Relaxed structures: In4As3Sb

Biaxial strain was applied to In4As3Sb in the (001) plane. Positive strain is tensile. The atoms and the rest of the lattice relaxed, so that the only stress is the imposed one.

In4As3Sb (Amm2), relaxed in PBEsol+D3 (SIESTA):
{"group": "Amm2", "cell": {"a": 4.38, "b": 8.768, "c": 12.385}, "sites": [["As", "2b", 0.5, 0, 0.8749], ["As", "4d", 0, 0.2484, 0.125], ["In", "2a", 0, 0, 0.5096], ["In", "2a", 0, 0, 0.9989], ["In", "4e", 0.5, 0.2412, 0.746], ["Sb", "2b", 0.5, 0, 0.3745]]}

In4As3Sb (Amm2), -1.5% biaxial strain in the (001) plane, relaxed in PBEsol (VASP):
{"group": "Amm2", "cell": {"a": 4.318, "b": 8.645, "c": 12.604}, "sites": [["As", "2b", 0.5, 0, 0.8745], ["As", "4d", 0, 0.2479, 0.125], ["In", "2a", 0, 0, 0.5102], ["In", "2a", 0, 0, 0.9983], ["In", "4e", 0.5, 0.2414, 0.746], ["Sb", "2b", 0.5, 0, 0.375]]}

In4As3Sb (Amm2), -1.5% biaxial strain in the (001) plane, relaxed in PBE (GPAW):
{"group": "Amm2", "cell": {"a": 4.381, "b": 8.77, "c": 12.774}, "sites": [["As", "2b", 0.5, 0, 0.8744], ["As", "4d", 0, 0.2483, 0.125], ["In", "2a", 0, 0, 0.5099], ["In", "2a", 0, 0, 0.9984], ["In", "4e", 0.5, 0.2417, 0.7461], ["Sb", "2b", 0.5, 0, 0.3751]]}

In4As3Sb (Amm2), -1.5% biaxial strain in the (001) plane, relaxed in PBEsol+D3 (SIESTA):
{"group": "Amm2", "cell": {"a": 4.314, "b": 8.637, "c": 12.598}, "sites": [["As", "2b", 0.5, 0, 0.8743], ["As", "4d", 0, 0.2474, 0.125], ["In", "2a", 0, 0, 0.5103], ["In", "2a", 0, 0, 0.9981], ["In", "4e", 0.5, 0.2418, 0.746], ["Sb", "2b", 0.5, 0, 0.3752]]}

In4As3Sb (Amm2), -3% biaxial strain in the (001) plane, relaxed in PBEsol (VASP):
{"group": "Amm2", "cell": {"a": 4.253, "b": 8.514, "c": 12.804}, "sites": [["As", "2b", 0.5, 0, 0.8737], ["As", "4d", 0, 0.2466, 0.125], ["In", "2a", 0, 0, 0.5111], ["In", "2a", 0, 0, 0.9974], ["In", "4e", 0.5, 0.2423, 0.7459], ["Sb", "2b", 0.5, 0, 0.3759]]}

In4As3Sb (Amm2), -3% biaxial strain in the (001) plane, relaxed in PBE (GPAW):
{"group": "Amm2", "cell": {"a": 4.315, "b": 8.636, "c": 12.966}, "sites": [["As", "2b", 0.5, 0, 0.8739], ["As", "4d", 0, 0.2473, 0.125], ["In", "2a", 0, 0, 0.5106], ["In", "2a", 0, 0, 0.9977], ["In", "4e", 0.5, 0.2423, 0.7461], ["Sb", "2b", 0.5, 0, 0.3757]]}

In4As3Sb (Amm2), -3% biaxial strain in the (001) plane, relaxed in PBEsol+D3 (SIESTA):
{"group": "Amm2", "cell": {"a": 4.248, "b": 8.505, "c": 12.804}, "sites": [["As", "2b", 0.5, 0, 0.8738], ["As", "4d", 0, 0.2464, 0.125], ["In", "2a", 0, 0, 0.511], ["In", "2a", 0, 0, 0.9974], ["In", "4e", 0.5, 0.2425, 0.746], ["Sb", "2b", 0.5, 0, 0.3759]]}

In4As3Sb (Amm2), -4.5% biaxial strain in the (001) plane, relaxed in PBEsol (VASP):
{"group": "Amm2", "cell": {"a": 4.187, "b": 8.382, "c": 13.001}, "sites": [["As", "2b", 0.5, 0, 0.8731], ["As", "4d", 0, 0.2453, 0.125], ["In", "2a", 0, 0, 0.5119], ["In", "2a", 0, 0, 0.9965], ["In", "4e", 0.5, 0.2431, 0.7459], ["Sb", "2b", 0.5, 0, 0.3766]]}

In4As3Sb (Amm2), -4.5% biaxial strain in the (001) plane, relaxed in PBE (GPAW):
{"group": "Amm2", "cell": {"a": 4.248, "b": 8.502, "c": 13.155}, "sites": [["As", "2b", 0.5, 0, 0.8734], ["As", "4d", 0, 0.2462, 0.125], ["In", "2a", 0, 0, 0.5112], ["In", "2a", 0, 0, 0.997], ["In", "4e", 0.5, 0.243, 0.7461], ["Sb", "2b", 0.5, 0, 0.3763]]}

In4As3Sb (Amm2), -4.5% biaxial strain in the (001) plane, relaxed in r2SCAN (GPAW):
{"group": "Amm2", "cell": {"a": 4.196, "b": 8.402, "c": 13.019}, "sites": [["As", "2b", 0.5, 0, 0.8734], ["As", "4d", 0, 0.2461, 0.125], ["In", "2a", 0, 0, 0.5114], ["In", "2a", 0, 0, 0.997], ["In", "4e", 0.5, 0.2428, 0.746], ["Sb", "2b", 0.5, 0, 0.3763]]}

In4As3Sb (Amm2), -4.5% biaxial strain in the (001) plane, relaxed in PBEsol+D3 (SIESTA):
{"group": "Amm2", "cell": {"a": 4.183, "b": 8.374, "c": 13.006}, "sites": [["As", "2b", 0.5, 0, 0.8733], ["As", "4d", 0, 0.2454, 0.125], ["In", "2a", 0, 0, 0.5116], ["In", "2a", 0, 0, 0.9967], ["In", "4e", 0.5, 0.2431, 0.7461], ["Sb", "2b", 0.5, 0, 0.3764]]}

In4As3Sb (Amm2), -4.5% biaxial strain in the (001) plane, other dimensions held, relaxed in PBEsol (VASP):
{"group": "Amm2", "cell": {"a": 4.187, "b": 8.382, "c": 12.399}, "sites": [["As", "2b", 0.5, 0, 0.8733], ["As", "4d", 0, 0.2449, 0.125], ["In", "2a", 0, 0, 0.5124], ["In", "2a", 0, 0, 0.9965], ["In", "4e", 0.5, 0.2426, 0.7458], ["Sb", "2b", 0.5, 0, 0.3763]]}

In4As3Sb (Amm2), -4.5% biaxial strain in the (001) plane, other dimensions held, relaxed in PBE (GPAW):
{"group": "Amm2", "cell": {"a": 4.248, "b": 8.502, "c": 12.579}, "sites": [["As", "2b", 0.5, 0, 0.8738], ["As", "4d", 0, 0.2461, 0.125], ["In", "2a", 0, 0, 0.5114], ["In", "2a", 0, 0, 0.9972], ["In", "4e", 0.5, 0.2423, 0.7459], ["Sb", "2b", 0.5, 0, 0.3758]]}

In4As3Sb (Amm2), -4.5% biaxial strain in the (001) plane, other dimensions held, relaxed in PBEsol+D3 (SIESTA):
{"group": "Amm2", "cell": {"a": 4.183, "b": 8.374, "c": 12.385}, "sites": [["As", "2b", 0.5, 0, 0.8727], ["As", "4d", 0, 0.244, 0.1249], ["In", "2a", 0, 0, 0.513], ["In", "2a", 0, 0, 0.9958], ["In", "4e", 0.5, 0.2434, 0.7458], ["Sb", "2b", 0.5, 0, 0.377]]}
